Relaxed structures: CuBSe2

In CuBSe2, one Se atom in 16 (4-fold site) was replaced by As or Bi. All runs used one cell of 32 atoms, in which the atoms and the lattice relaxed.

As substituting for Se (4-fold site) in CuBSe2 (C2/m), 1 in 16, relaxed in r2SCAN (VASP):
32
Lattice="0.7693 0 -8.1505 0.3846 -7.2868 -4.0752 -10.0476 0 0.0416" pbc="T T T"
B -8.63 -7.273 -10.837
Se -6.572 -7.235 -10.604
Se -1.569 -7.276 -9.652
Se -6.519 -3.552 -9.582
B 0.489 -7.27 -9.486
B -4.451 -3.679 -9.462
Se 0.769 -5.658 -8.15
Cu -1.789 -1.724 -8.157
Se 0.769 -1.583 -8.15
Cu -6.761 -5.452 -8.145
Cu -1.748 -5.452 -8.114
Se -4.255 -5.311 -8.13
As -4.255 -2.094 -8.13
Cu -6.72 -1.724 -8.103
B -8.998 -7.27 -6.774
B -4.058 -3.679 -6.797
Se -1.99 -3.552 -6.677
Se -6.94 -7.276 -6.608
Se -1.937 -7.235 -5.655
Se -6.987 -3.673 -5.535
B 0.121 -7.273 -5.422
B -4.924 -3.722 -5.379
Se 0.385 -5.666 -4.075
Cu -2.125 -5.482 -4.087
Se -4.639 -5.332 -4.054
Se -4.639 -2.102 -4.054
Cu -2.129 -1.86 -4.106
Se 0.385 -1.596 -4.075
Cu -7.153 -5.482 -4.022
Cu -7.149 -1.86 -4.002
B -4.354 -3.722 -2.73
Se -2.291 -3.673 -2.574

As substituting for Se (4-fold site) in CuBSe2 (C2/m), 1 in 16, relaxed in PBEsol (GPAW):
32
Lattice="0.8591 0 -8.0125 0.4296 -7.1153 -4.0063 -10.018 0 0.1544" pbc="T T T"
B -8.482 -7.09 -10.539
Se -6.439 -7.034 -10.248
Se -1.458 -7.11 -9.529
Se -6.384 -3.438 -9.4
B 0.591 -7.095 -9.322
B -4.334 -3.602 -9.242
Se 0.859 -5.482 -8.013
Cu -6.651 -5.339 -7.951
Cu -1.692 -1.642 -7.992
Se 0.859 -1.572 -8.013
Cu -1.649 -5.339 -7.919
Se -4.15 -5.228 -7.935
As -4.15 -1.989 -7.935
Cu -6.608 -1.642 -7.879
B -3.965 -3.602 -6.629
B -8.891 -7.095 -6.548
Se -1.916 -3.438 -6.471
Se -6.842 -7.11 -6.341
Se -1.861 -7.034 -5.623
Se -6.904 -3.595 -5.441
B 0.182 -7.09 -5.332
B -4.852 -3.642 -5.232
Cu -2.067 -1.874 -4.056
Se 0.43 -5.484 -4.006
Cu -2.075 -5.375 -3.961
Se 0.43 -1.596 -4.006
Cu -7.083 -5.375 -3.897
Se -4.579 -5.256 -3.929
Se -4.579 -2.027 -3.929
Cu -7.092 -1.874 -3.802
B -4.307 -3.642 -2.627
Se -2.255 -3.595 -2.417

Bi substituting for Se (4-fold site) in CuBSe2 (C2/m), 1 in 16, relaxed in r2SCAN (VASP):
32
Lattice="0.77 0 -8.0255 0.385 -7.2916 -4.0127 -10.2399 0 0.0172" pbc="T T T"
B -8.83 -7.253 -10.699
Se -6.774 -7.196 -10.443
Se -1.59 -7.265 -9.537
Se -6.648 -3.559 -9.442
B 0.47 -7.268 -9.34
B -4.619 -3.768 -9.305
Cu -1.636 -1.958 -8.315
Cu -6.912 -5.55 -8.131
Se 0.77 -5.651 -8.025
Se -4.35 -5.362 -8.017
Bi -4.35 -1.697 -8.017
Se 0.77 -1.581 -8.025
Cu -1.788 -5.55 -7.903
Cu -7.064 -1.958 -7.719
B -9.17 -7.268 -6.693
B -4.081 -3.768 -6.728
Se -2.052 -3.559 -6.592
Se -7.11 -7.265 -6.497
Se -1.926 -7.196 -5.591
Se -7.084 -3.609 -5.536
B -5.027 -3.67 -5.352
B 0.13 -7.253 -5.335
Cu -7.296 -5.505 -4.072
Cu -2.171 -1.877 -4.094
Se 0.385 -5.633 -4.013
Se -4.735 -5.279 -4.004
Se -4.735 -2.073 -4.004
Se 0.385 -1.601 -4.013
Cu -2.174 -5.505 -3.937
Cu -7.299 -1.877 -3.915
B -4.442 -3.67 -2.656
Se -2.386 -3.609 -2.472

Bi substituting for Se (4-fold site) in CuBSe2 (C2/m), 1 in 16, relaxed in PBEsol (GPAW) (doubtful: this method may have relaxed the cell to another structure than the given one):
32
Lattice="0.855 0 -7.5925 0.4275 -7.1999 -3.7962 -10.2636 0 0.1225" pbc="T T T"
B -8.689 -7.18 -10.035
Se -6.656 -7.084 -9.697
Se -6.504 -3.542 -8.926
B -4.494 -3.725 -8.517
Se 0.855 -5.573 -7.592
Cu -1.581 -1.764 -7.645
Se 0.855 -1.637 -7.592
Cu -6.865 -5.475 -7.523
Se -4.277 -5.513 -7.531
Cu -1.688 -5.475 -7.539
Bi -4.277 -1.475 -7.531
Cu -6.973 -1.764 -7.418
B -4.06 -3.725 -6.545
Se -2.049 -3.542 -6.136
Se -1.898 -7.084 -5.366
Se -1.884 -0.037 -5.35
Se -7.053 -3.586 -5.348
B -5.009 -3.593 -5.14
B 0.136 -7.18 -5.027
B 0.162 -0.02 -5.039
Cu -2.127 -1.943 -3.875
Se 0.428 -5.517 -3.796
Se 0.428 -1.678 -3.796
Cu -7.269 -5.356 -3.739
Cu -2.14 -5.356 -3.731
Se -4.704 -5.155 -3.735
Se -4.704 -2.044 -3.735
Cu -7.282 -1.943 -3.595
B -9.57 -0.02 -2.431
B -4.4 -3.593 -2.33
Se -2.356 -3.586 -2.122
Se -7.525 -0.037 -2.12
